Hf2Zr2CN (Cmmm)

The starting structure is that of Hf2N (P4_2/mnm), with 1/2 of the N replaced by C and 1/2 of the Hf replaced by Zr in one ordered arrangement.

How was it computed?
r2SCAN: meta-GGA DFT (our DFT code), gave the structure
HSE06: hybrid DFT (our DFT code), relaxed for itself

Computing times, on virtual CPUs of a shared AMD EPYC server
Method | k-points | One run
r2SCAN (our DFT code) | 8×8×12 | 92 s on 1 CPU
OFR2 (VASP) | 8×8×12 | not given
r2SCAN+SOC (our DFT code) | 8×8×12 | 1.7 min on 2 CPUs
HSE06 (our DFT code) | 7×7×10 | 53 s on 6 CPUs
One run is the wall time to compute the 6-atom cell from scratch, at fixed geometry with those k-points, plus any analysis of its bands, orbitals and charges, which differs between methods.

The formation energy's elemental references include diamond-cubic C. The plasma energy is the unscreened one, from the bands' slopes on the Fermi surface, which was sampled on a fine grid of its own, and not on the k-mesh. It is not the plasmon's energy, which is shifted by transitions between bands. Among metals that have been measured, Drude fits to optical data mostly come within 10% of such values for simple and noble metals. They are up to about 40% lower for transition metals and their compounds, and lower still for strongly correlated ones. The mean over directions is a root mean square. Spin-orbit coupling can matter with Hf: in tests on metals with 5d elements, it lowered the plasma energy by 5% typically and 17% at most. The resistivity is only the part that phonons cause in a perfect, ordered crystal, by the Boltzmann equation with harmonic phonons and no thermal expansion. In tests, half of 74 compounds measured 1.1 to 2 times r2SCAN's value, or 1.2 to 2.1 times PBEsol's, in part from their defects. A quarter measured more, carbides often several times as much, and a few about a third less than was computed. Spin-orbit coupling is left out, and can matter with Hf: in tests with Ta, W, Re, Ir and Pt, leaving it out put the resistivity 4 to 36% low. The mean over directions is the inverse of the mean conductivity, and is near a polycrystal's value. HSE06 tends to make a metal's bands too wide and its moments too large, so a GGA is often nearer to measurement.

Where are the atoms?
data_Hf2Zr2CN
_symmetry_space_group_name_H-M 'Cmmm'
_symmetry_Int_Tables_number 65
_cell_length_a 7.582
_cell_length_b 7.711
_cell_length_c 3.329
_cell_angle_alpha 90
_cell_angle_beta 90
_cell_angle_gamma 90
loop_
_atom_site_label
_atom_site_fract_x
_atom_site_fract_y
_atom_site_fract_z
C1 0 0 0
N1 0 0.5 0.5
Zr1 0 0.2973 0
Hf1 0.2043 0 0.5

What does the calculation predict?
Property | r2SCAN | HSE06
Formation energy (eV/atom) | −1.066 | −1.027
Volume per atom (Å³) | 16.22 | 16.13
Resistivity from phonons at 300 K (mean over directions), in μΩ cm | 27.0 | n/a
Drude plasma energy (mean over directions), in eV | 4.05 | n/a

It has no band gap in r2SCAN, and the states at the Fermi level are mainly Hf d and Zr d. It has none in HSE06 either.

What is known of its stability?
At 0 K, r2SCAN finds no imaginary vibration in a supercell of 96 atoms, though the machine-learned potential PET-OMAD-S finds it unstable, with imaginary vibration at the zone centre (down to 139i cm⁻¹).